Relaxed structures: YNbO4

A uniaxial stress strained YNbO4 along [001]. Positive strain is tensile. Indices refer to the conventional cell of the ordered crystal (P21). The atoms and the rest of the lattice relaxed, so that the only stress is the imposed one.

YNbO4 (P21), +0.75% uniaxial strain along [001], relaxed in PBEsol:
{"group": "P2_1", "cell": {"a": 5.157, "b": 5.17, "c": 5.376, "beta": 98.13}, "sites": [["Nb", "2a", 0.2834, 0.4402, 0.4612], ["O", "2a", 0.0425, 0.1975, 0.5698], ["O", "2a", 0.1254, 0.379, 0.1113], ["O", "2a", 0.439, 0.7207, 0.7058], ["O", "2a", 0.4665, 0.7437, 0.2642], ["Y", "2a", 0.273, 0.0189, 0.9614]]}

YNbO4 (P21), +1.5% uniaxial strain along [001], relaxed in PBEsol:
{"group": "P2_1", "cell": {"a": 5.151, "b": 5.161, "c": 5.416, "beta": 98.2}, "sites": [["Nb", "2a", 0.2838, 0.4397, 0.4616], ["O", "2a", 0.0426, 0.1998, 0.5723], ["O", "2a", 0.1235, 0.3757, 0.1146], ["O", "2a", 0.4383, 0.7212, 0.7043], ["O", "2a", 0.4653, 0.7438, 0.2638], ["Y", "2a", 0.2735, 0.0197, 0.9609]]}

YNbO4 (P21), +2.25% uniaxial strain along [001], relaxed in PBEsol:
{"group": "P2_1", "cell": {"a": 5.145, "b": 5.152, "c": 5.456, "beta": 98.28}, "sites": [["Nb", "2a", 0.2842, 0.4391, 0.462], ["O", "2a", 0.0427, 0.2021, 0.5748], ["O", "2a", 0.1215, 0.3723, 0.118], ["O", "2a", 0.4375, 0.7219, 0.7027], ["O", "2a", 0.4641, 0.744, 0.2633], ["Y", "2a", 0.2738, 0.0206, 0.9605]]}

YNbO4 (P21), +2.25% uniaxial strain along [001], other dimensions held, relaxed in PBEsol:
{"group": "P2_1", "cell": {"a": 5.165, "b": 5.178, "c": 5.456, "beta": 98.24}, "sites": [["Nb", "2a", 0.2844, 0.4382, 0.4627], ["O", "2a", 0.0427, 0.2053, 0.5764], ["O", "2a", 0.1204, 0.3705, 0.1201], ["O", "2a", 0.4383, 0.7216, 0.7024], ["O", "2a", 0.4646, 0.7435, 0.2625], ["Y", "2a", 0.2735, 0.0209, 0.9604]]}
